Relaxed structures: VB

In VB, every B atom was replaced by C or Al. Each began in the structure of VB, and the atoms and the lattice relaxed within its symmetry.

VAl (Cmcm), unstable to distortion according to a learned potential, relaxed in PBEsol:
{"group": "Cmcm", "cell": {"a": 2.668, "b": 10.055, "c": 4.192}, "sites": [["Al", "4c", 0, 0.4283, 0.25], ["V", "4c", 0, 0.1761, 0.25]]}

VC (Cmcm), held on the lattice of VB, relaxed in r2SCAN:
{"group": "Cmcm", "cell": {"a": 3.031, "b": 8.004, "c": 2.957}, "sites": [["C", "4c", 0, 0.383, 0.75], ["V", "4c", 0, 0.1335, 0.75]]}
